Relaxed structures: TiPdGe

Biaxial strain was applied to TiPdGe in the (110) plane. Positive strain is tensile. Indices refer to the conventional cell of the ordered crystal (F-43m). The atoms and the rest of the lattice relaxed, so that the only stress is the imposed one.

TiPdGe (F-43m), relaxed in revPBE0 (VASP):
{"group": "F-43m", "cell": {"a": 5.924}, "sites": [["Ge", "4b", 0, 0, 0.5], ["Pd", "4c", 0.25, 0.25, 0.25], ["Ti", "4a", 0, 0, 0]]}

TiPdGe (F-43m), relaxed in HSE06 (VASP):
{"group": "F-43m", "cell": {"a": 5.902}, "sites": [["Ge", "4b", 0, 0, 0.5], ["Pd", "4c", 0.25, 0.25, 0.25], ["Ti", "4a", 0, 0, 0]]}

TiPdGe (F-43m), relaxed in vdW-DF-C09 (SIESTA):
{"group": "F-43m", "cell": {"a": 5.901}, "sites": [["Ge", "4b", 0, 0, 0.5], ["Pd", "4d", 0.25, 0.25, 0.75], ["Ti", "4a", 0, 0, 0]]}

TiPdGe (F-43m), -1.5% biaxial strain in the (110) plane, relaxed in r2SCAN (VASP):
{"group": "Imm2", "cell": {"a": 4.124, "b": 4.241, "c": 5.832}, "sites": [["Ge", "2a", 0, 0, 0.5035], ["Pd", "2b", 0, 0.5, 0.7496], ["Ti", "2a", 0, 0, 0.9969]]}

TiPdGe (F-43m), -1.5% biaxial strain in the (110) plane, relaxed in PBEsol (Quantum ESPRESSO):
{"group": "Imm2", "cell": {"a": 4.099, "b": 4.216, "c": 5.796}, "sites": [["Ge", "2a", 0, 0, 0.5036], ["Pd", "2b", 0, 0.5, 0.7496], ["Ti", "2a", 0, 0, 0.9968]]}

TiPdGe (F-43m), -1.5% biaxial strain in the (110) plane, relaxed in LDA (GPAW):
{"group": "Imm2", "cell": {"a": 4.063, "b": 4.179, "c": 5.745}, "sites": [["Ge", "2a", 0, 0, 0.5036], ["Pd", "2b", 0, 0.5, 0.7497], ["Ti", "2a", 0, 0, 0.9968]]}

TiPdGe (F-43m), -1.5% biaxial strain in the (110) plane, relaxed in revPBE0 (VASP):
{"group": "Imm2", "cell": {"a": 4.126, "b": 4.241, "c": 5.835}, "sites": [["Ge", "2a", 0, 0, 0.5034], ["Pd", "2b", 0, 0.5, 0.7496], ["Ti", "2a", 0, 0, 0.997]]}

TiPdGe (F-43m), -1.5% biaxial strain in the (110) plane, relaxed in HSE06 (VASP):
{"group": "Imm2", "cell": {"a": 4.111, "b": 4.226, "c": 5.814}, "sites": [["Ge", "2a", 0, 0, 0.5034], ["Pd", "2b", 0, 0.5, 0.7496], ["Ti", "2a", 0, 0, 0.997]]}

TiPdGe (F-43m), -1.5% biaxial strain in the (110) plane, relaxed in vdW-DF-C09 (SIESTA):
{"group": "Imm2", "cell": {"a": 4.109, "b": 4.232, "c": 5.812}, "sites": [["Ge", "2a", 0, 0, 0.504], ["Pd", "2b", 0, 0.5, 0.7494], ["Ti", "2a", 0, 0, 0.9966]]}

TiPdGe (F-43m), -0.75% biaxial strain in the (110) plane, relaxed in r2SCAN (VASP):
{"group": "Imm2", "cell": {"a": 4.156, "b": 4.214, "c": 5.877}, "sites": [["Ge", "2a", 0, 0, 0.5018], ["Pd", "2b", 0, 0.5, 0.7498], ["Ti", "2a", 0, 0, 0.9984]]}

TiPdGe (F-43m), -0.75% biaxial strain in the (110) plane, relaxed in PBEsol (Quantum ESPRESSO):
{"group": "Imm2", "cell": {"a": 4.13, "b": 4.188, "c": 5.84}, "sites": [["Ge", "2a", 0, 0, 0.4982], ["Pd", "2b", 0, 0.5, 0.2502], ["Ti", "2a", 0, 0, 0.0016]]}

TiPdGe (F-43m), -0.75% biaxial strain in the (110) plane, relaxed in LDA (GPAW):
{"group": "Imm2", "cell": {"a": 4.094, "b": 4.152, "c": 5.789}, "sites": [["Ge", "2a", 0, 0, 0.5018], ["Pd", "2b", 0, 0.5, 0.7498], ["Ti", "2a", 0, 0, 0.9984]]}

TiPdGe (F-43m), -0.75% biaxial strain in the (110) plane, relaxed in revPBE0 (VASP):
{"group": "Imm2", "cell": {"a": 4.157, "b": 4.215, "c": 5.879}, "sites": [["Ge", "2a", 0, 0, 0.4983], ["Pd", "2b", 0, 0.5, 0.2502], ["Ti", "2a", 0, 0, 0.0015]]}

TiPdGe (F-43m), -0.75% biaxial strain in the (110) plane, relaxed in HSE06 (VASP):
{"group": "Imm2", "cell": {"a": 4.142, "b": 4.2, "c": 5.858}, "sites": [["Ge", "2a", 0, 0, 0.5017], ["Pd", "2b", 0, 0.5, 0.7498], ["Ti", "2a", 0, 0, 0.9985]]}

TiPdGe (F-43m), -0.75% biaxial strain in the (110) plane, relaxed in vdW-DF-C09 (SIESTA):
{"group": "Imm2", "cell": {"a": 4.141, "b": 4.203, "c": 5.856}, "sites": [["Ge", "2a", 0, 0, 0.5021], ["Pd", "2b", 0, 0.5, 0.7497], ["Ti", "2a", 0, 0, 0.9982]]}

TiPdGe (F-43m), +0.75% biaxial strain in the (110) plane, relaxed in r2SCAN (VASP):
{"group": "Imm2", "cell": {"a": 4.159, "b": 4.218, "c": 5.966}, "sites": [["Ge", "2a", 0, 0, 0.5018], ["Pd", "2b", 0, 0.5, 0.7498], ["Ti", "2a", 0, 0, 0.9984]]}

TiPdGe (F-43m), +0.75% biaxial strain in the (110) plane, relaxed in PBEsol (Quantum ESPRESSO):
{"group": "Imm2", "cell": {"a": 4.133, "b": 4.192, "c": 5.929}, "sites": [["Ge", "2a", 0, 0, 0.5018], ["Pd", "2b", 0, 0.5, 0.7498], ["Ti", "2a", 0, 0, 0.9983]]}

TiPdGe (F-43m), +0.75% biaxial strain in the (110) plane, relaxed in LDA (GPAW):
{"group": "Imm2", "cell": {"a": 4.096, "b": 4.155, "c": 5.877}, "sites": [["Ge", "2a", 0, 0, 0.4981], ["Pd", "2b", 0, 0.5, 0.2502], ["Ti", "2a", 0, 0, 0.0017]]}

TiPdGe (F-43m), +0.75% biaxial strain in the (110) plane, relaxed in revPBE0 (VASP):
{"group": "Imm2", "cell": {"a": 4.162, "b": 4.22, "c": 5.968}, "sites": [["Ge", "2a", 0, 0, 0.5018], ["Pd", "2b", 0, 0.5, 0.7498], ["Ti", "2a", 0, 0, 0.9984]]}

TiPdGe (F-43m), +0.75% biaxial strain in the (110) plane, relaxed in HSE06 (VASP):
{"group": "Imm2", "cell": {"a": 4.146, "b": 4.205, "c": 5.947}, "sites": [["Ge", "2a", 0, 0, 0.5018], ["Pd", "2b", 0, 0.5, 0.7498], ["Ti", "2a", 0, 0, 0.9984]]}

TiPdGe (F-43m), +0.75% biaxial strain in the (110) plane, relaxed in vdW-DF-C09 (SIESTA):
{"group": "Imm2", "cell": {"a": 4.143, "b": 4.203, "c": 5.944}, "sites": [["Ge", "2a", 0, 0, 0.4979], ["Pd", "2b", 0, 0.5, 0.2502], ["Ti", "2a", 0, 0, 0.0018]]}

TiPdGe (F-43m), +1.5% biaxial strain in the (110) plane, relaxed in r2SCAN (VASP):
{"group": "Imm2", "cell": {"a": 4.131, "b": 4.25, "c": 6.01}, "sites": [["Ge", "2a", 0, 0, 0.5036], ["Pd", "2b", 0, 0.5, 0.7497], ["Ti", "2a", 0, 0, 0.9967]]}

TiPdGe (F-43m), +1.5% biaxial strain in the (110) plane, relaxed in PBEsol (Quantum ESPRESSO):
{"group": "Imm2", "cell": {"a": 4.105, "b": 4.223, "c": 5.973}, "sites": [["Ge", "2a", 0, 0, 0.4963], ["Pd", "2b", 0, 0.5, 0.2504], ["Ti", "2a", 0, 0, 0.0034]]}

TiPdGe (F-43m), +1.5% biaxial strain in the (110) plane, relaxed in LDA (GPAW):
{"group": "Imm2", "cell": {"a": 4.067, "b": 4.186, "c": 5.92}, "sites": [["Ge", "2a", 0, 0, 0.4962], ["Pd", "2b", 0, 0.5, 0.2503], ["Ti", "2a", 0, 0, 0.0035]]}

TiPdGe (F-43m), +1.5% biaxial strain in the (110) plane, relaxed in revPBE0 (VASP):
{"group": "Imm2", "cell": {"a": 4.135, "b": 4.251, "c": 6.013}, "sites": [["Ge", "2a", 0, 0, 0.5036], ["Pd", "2b", 0, 0.5, 0.7496], ["Ti", "2a", 0, 0, 0.9968]]}

TiPdGe (F-43m), +1.5% biaxial strain in the (110) plane, relaxed in HSE06 (VASP):
{"group": "Imm2", "cell": {"a": 4.119, "b": 4.236, "c": 5.991}, "sites": [["Ge", "2a", 0, 0, 0.5036], ["Pd", "2b", 0, 0.5, 0.7496], ["Ti", "2a", 0, 0, 0.9968]]}

TiPdGe (F-43m), +1.5% biaxial strain in the (110) plane, relaxed in vdW-DF-C09 (SIESTA):
{"group": "Imm2", "cell": {"a": 4.116, "b": 4.235, "c": 5.989}, "sites": [["Ge", "2a", 0, 0, 0.5038], ["Pd", "2b", 0, 0.5, 0.7497], ["Ti", "2a", 0, 0, 0.9965]]}

TiPdGe (F-43m), +1.5% biaxial strain in the (110) plane, other dimensions held, relaxed in r2SCAN (VASP):
{"group": "Imm2", "cell": {"a": 4.187, "b": 4.25, "c": 6.01}, "sites": [["Ge", "2a", 0, 0, 0.5018], ["Pd", "2b", 0, 0.5, 0.7498], ["Ti", "2a", 0, 0, 0.9983]]}

TiPdGe (F-43m), +1.5% biaxial strain in the (110) plane, other dimensions held, relaxed in PBEsol (Quantum ESPRESSO):
{"group": "Imm2", "cell": {"a": 4.161, "b": 4.223, "c": 5.973}, "sites": [["Ge", "2a", 0, 0, 0.4981], ["Pd", "2b", 0, 0.5, 0.2502], ["Ti", "2a", 0, 0, 0.0017]]}

TiPdGe (F-43m), +1.5% biaxial strain in the (110) plane, other dimensions held, relaxed in LDA (GPAW):
{"group": "Imm2", "cell": {"a": 4.125, "b": 4.186, "c": 5.92}, "sites": [["Ge", "2a", 0, 0, 0.4981], ["Pd", "2b", 0, 0.5, 0.2502], ["Ti", "2a", 0, 0, 0.0017]]}

TiPdGe (F-43m), +1.5% biaxial strain in the (110) plane, other dimensions held, relaxed in revPBE0 (VASP):
{"group": "Imm2", "cell": {"a": 4.189, "b": 4.251, "c": 6.013}, "sites": [["Ge", "2a", 0, 0, 0.5019], ["Pd", "2b", 0, 0.5, 0.7498], ["Ti", "2a", 0, 0, 0.9984]]}

TiPdGe (F-43m), +1.5% biaxial strain in the (110) plane, other dimensions held, relaxed in HSE06 (VASP):
{"group": "Imm2", "cell": {"a": 4.174, "b": 4.236, "c": 5.991}, "sites": [["Ge", "2a", 0, 0, 0.5019], ["Pd", "2b", 0, 0.5, 0.7498], ["Ti", "2a", 0, 0, 0.9984]]}

TiPdGe (F-43m), +1.5% biaxial strain in the (110) plane, other dimensions held, relaxed in vdW-DF-C09 (SIESTA):
{"group": "Imm2", "cell": {"a": 4.172, "b": 4.235, "c": 5.989}, "sites": [["Ge", "2a", 0, 0, 0.5018], ["Pd", "2b", 0, 0.5, 0.7499], ["Ti", "2a", 0, 0, 0.9983]]}
